Relaxed structures: Ti3MoCo2Si2Ge

The Ge and Si atoms of Ti3MoCo2Si2Ge were arranged in different patterns on the sites that they share. All patterns used one cell of 18 atoms with 6 of these sites, and the atoms and the lattice relaxed.

Ti3MoCo2Si2Ge (Imm2), unstable to distortion according to a learned potential, relaxed in PBEsol:
{"group": "Imm2", "cell": {"a": 6.84, "b": 10.826, "c": 6.557}, "sites": [["Co", "4d", 0, 0.1251, 0.1188], ["Co", "4d", 0, 0.3779, 0.6318], ["Ge", "4d", 0, 0.1733, 0.4818], ["Mo", "2a", 0, 0, 0.7561], ["Mo", "2b", 0, 0.5, 0.2549], ["Si", "4c", 0.2498, 0.5, 0.528], ["Si", "4d", 0, 0.326, 0.9864], ["Ti", "4c", 0.2454, 0.5, 0.9125], ["Ti", "8e", 0.2484, 0.1991, 0.7811]]}

Ti3MoCo2Si2Ge (Ima2), unstable to distortion according to a learned potential, relaxed in PBEsol:
{"group": "Ima2", "cell": {"a": 6.843, "b": 10.829, "c": 6.553}, "sites": [["Co", "4b", 0.25, 0.1208, 0.3743], ["Co", "4b", 0.25, 0.6261, 0.8762], ["Ge", "4b", 0.25, 0.1747, 0.7344], ["Mo", "4b", 0.25, 0.5017, 0.5054], ["Si", "4a", 0, 0, 0.2778], ["Si", "4b", 0.25, 0.6726, 0.2343], ["Ti", "4a", 0, 0, 0.6624], ["Ti", "8c", 0.0039, 0.6992, 0.5311]]}

Ti3MoCo2Si2Ge (Amm2), relaxed in r2SCAN:
{"group": "Amm2", "cell": {"a": 3.528, "b": 10.731, "c": 6.55}, "sites": [["Co", "4d", 0, 0.129, 0.8715], ["Ge", "2b", 0.5, 0, 0.972], ["Mo", "2a", 0, 0, 0.249], ["Si", "4d", 0, 0.1736, 0.5175], ["Ti", "2b", 0.5, 0, 0.5825], ["Ti", "4e", 0.5, 0.2048, 0.2286]]}

Ti3MoCo2Si2Ge (Amm2), relaxed in PBEsol:
{"group": "Amm2", "cell": {"a": 3.485, "b": 10.733, "c": 6.527}, "sites": [["Co", "4d", 0, 0.1294, 0.1308], ["Ge", "2b", 0.5, 0, 0.0319], ["Mo", "2a", 0, 0, 0.7542], ["Si", "4d", 0, 0.1733, 0.4854], ["Ti", "2b", 0.5, 0, 0.4205], ["Ti", "4e", 0.5, 0.2032, 0.7768]]}
